Relaxed structures: PbAs

A uniaxial stress strained PbAs along [001]. Positive strain is tensile. The atoms and the rest of the lattice relaxed, so that the only stress is the imposed one.

PbAs (C2/m), -1.5% uniaxial strain along [001], relaxed in r2SCAN+rVV10 (VASP):
{"group": "C2/m", "cell": {"a": 16.6, "b": 4.318, "c": 10.075, "beta": 98.38}, "sites": [["As", "4i", 0.0644, 0, 0.5745], ["As", "4i", 0.1239, 0.5, 0.9177], ["As", "4i", 0.1421, 0.5, 0.1612], ["Pb", "4i", 0.016, 0, 0.8325], ["Pb", "4i", 0.1518, 0.5, 0.4854], ["Pb", "4i", 0.2476, 0, 0.2299]]}

PbAs (C2/m), -1.5% uniaxial strain along [001], relaxed in rev-vdW-DF2 (Quantum ESPRESSO):
{"group": "C2/m", "cell": {"a": 16.574, "b": 4.368, "c": 10.113, "beta": 97.19}, "sites": [["As", "4i", 0.0652, 0, 0.5732], ["As", "4i", 0.1231, 0.5, 0.9188], ["As", "4i", 0.1375, 0.5, 0.1649], ["Pb", "4i", 0.0156, 0, 0.8327], ["Pb", "4i", 0.1545, 0.5, 0.4851], ["Pb", "4i", 0.2451, 0, 0.23]]}

PbAs (C2/m), -3% uniaxial strain along [001], relaxed in r2SCAN+rVV10 (VASP):
{"group": "C2/m", "cell": {"a": 16.648, "b": 4.334, "c": 9.921, "beta": 97.77}, "sites": [["As", "4i", 0.0646, 0, 0.5729], ["As", "4i", 0.123, 0.5, 0.916], ["As", "4i", 0.1419, 0.5, 0.1625], ["Pb", "4i", 0.0157, 0, 0.8333], ["Pb", "4i", 0.1518, 0.5, 0.4835], ["Pb", "4i", 0.2468, 0, 0.2306]]}

PbAs (C2/m), -3% uniaxial strain along [001], relaxed in rev-vdW-DF2 (Quantum ESPRESSO):
{"group": "C2/m", "cell": {"a": 16.645, "b": 4.386, "c": 9.959, "beta": 96.74}, "sites": [["As", "4i", 0.0652, 0, 0.572], ["As", "4i", 0.122, 0.5, 0.916], ["As", "4i", 0.1373, 0.5, 0.1652], ["Pb", "4i", 0.0149, 0, 0.8332], ["Pb", "4i", 0.1544, 0.5, 0.4841], ["Pb", "4i", 0.2439, 0, 0.2302]]}

PbAs (C2/m), -4.5% uniaxial strain along [001], relaxed in r2SCAN+rVV10 (VASP):
{"group": "C2/m", "cell": {"a": 16.688, "b": 4.355, "c": 9.768, "beta": 97.1}, "sites": [["As", "4i", 0.0648, 0, 0.571], ["As", "4i", 0.122, 0.5, 0.9136], ["As", "4i", 0.1414, 0.5, 0.1629], ["Pb", "4i", 0.0153, 0, 0.8336], ["Pb", "4i", 0.1521, 0.5, 0.4821], ["Pb", "4i", 0.2455, 0, 0.231]]}

PbAs (C2/m), -4.5% uniaxial strain along [001], relaxed in rev-vdW-DF2 (Quantum ESPRESSO):
{"group": "C2/m", "cell": {"a": 16.694, "b": 4.409, "c": 9.805, "beta": 96.06}, "sites": [["As", "4i", 0.0654, 0, 0.5699], ["As", "4i", 0.121, 0.5, 0.9131], ["As", "4i", 0.1365, 0.5, 0.1652], ["Pb", "4i", 0.0144, 0, 0.8333], ["Pb", "4i", 0.1549, 0.5, 0.4833], ["Pb", "4i", 0.2423, 0, 0.2301]]}

PbAs (C2/m), -4.5% uniaxial strain along [001], other dimensions held, relaxed in r2SCAN+rVV10 (VASP):
{"group": "C2/m", "cell": {"a": 16.541, "b": 4.303, "c": 9.769, "beta": 98.65}, "sites": [["As", "4i", 0.0654, 0, 0.5737], ["As", "4i", 0.1225, 0.5, 0.9126], ["As", "4i", 0.1411, 0.5, 0.1618], ["Pb", "4i", 0.0139, 0, 0.8321], ["Pb", "4i", 0.1512, 0.5, 0.4807], ["Pb", "4i", 0.2464, 0, 0.2312]]}

PbAs (C2/m), -4.5% uniaxial strain along [001], other dimensions held, relaxed in rev-vdW-DF2 (Quantum ESPRESSO):
{"group": "C2/m", "cell": {"a": 16.528, "b": 4.347, "c": 9.805, "beta": 97.49}, "sites": [["As", "4i", 0.066, 0, 0.5727], ["As", "4i", 0.1214, 0.5, 0.9129], ["As", "4i", 0.1362, 0.5, 0.1647], ["Pb", "4i", 0.0129, 0, 0.8321], ["Pb", "4i", 0.1544, 0.5, 0.4819], ["Pb", "4i", 0.2435, 0, 0.23]]}
